Trigonal PbHg5Se6 from first principles

This crystal was modelled from PbCd5Se6 (P3m1; itself made from CdSe by substitution) by replacing Cd by Hg.

We optimised the atoms and lattice with plane-wave PBE in VASP, keeping the symmetry. We then ran the hybrid HSE06+D3(BJ) (VASP) on the result. For comparison we relaxed it with the machine-learned potential MACE-MPA-0.

Computing times, on virtual CPUs of a shared server
Method | k-points | Work | Runs | Total CPU time
PBE (VASP) | 7×7×1 | 5 cells of 12 atoms, relaxed | 34 | 48 min
HSE06+D3(BJ) (VASP) | 4×4×1 | 2 cells of 12 atoms, fixed geometry | 2 | 83 min
MACE-MPA-0 | n/a | 5 cells of 12 atoms, relaxed, some with phonons and elastic constants | 194 | 2.8 min
This crystal was computed as one of a series. A total includes any relaxation, mostly from another method's geometry, and further runs for band edges, spin states, other properties or references, whose cells and meshes can differ.

A machine-learned potential finds that this structure, once disturbed, distorts and gains at least 16 meV per atom. Spin-orbit coupling is left out of the properties listed below, though the crystal holds Hg and Pb.

Trigonal, P3m1 (No. 156), with a = 4.450 Å, c = 22.647 Å
Se 1c (2/3, 1/3, 0.2745), 1b (1/3, 2/3, 0.1149), 1c (2/3, 1/3, 0.6358), 1b (1/3, 2/3, 0.4755), 1c (2/3, 1/3, 0.9551), 1b (1/3, 2/3, 0.7953)
Hg 1c (2/3, 1/3, 0.1520), 1c (2/3, 1/3, 0.5142), 1b (1/3, 2/3, 0.6734), 1c (2/3, 1/3, 0.8331), 1b (1/3, 2/3, 0.9927)
Pb 1b (1/3, 2/3, 0.3351)

Hg has 4 Se at 2.70 to 2.77 Å; Pb has 4 Se at 2.91 to 3.18 Å.

Property | PBE | HSE06+D3(BJ) | MACE-MPA-0
Band gap (eV) | 0.00 | 0.43 | n/a
Formation energy (eV/atom) | −0.220 | n/a | −0.238
Volume per atom (Å³) | 32.36 | n/a | 32.60

It has no band gap in PBE.

At 0 K, MACE-MPA-0 finds a vibration that is very soft or unstable.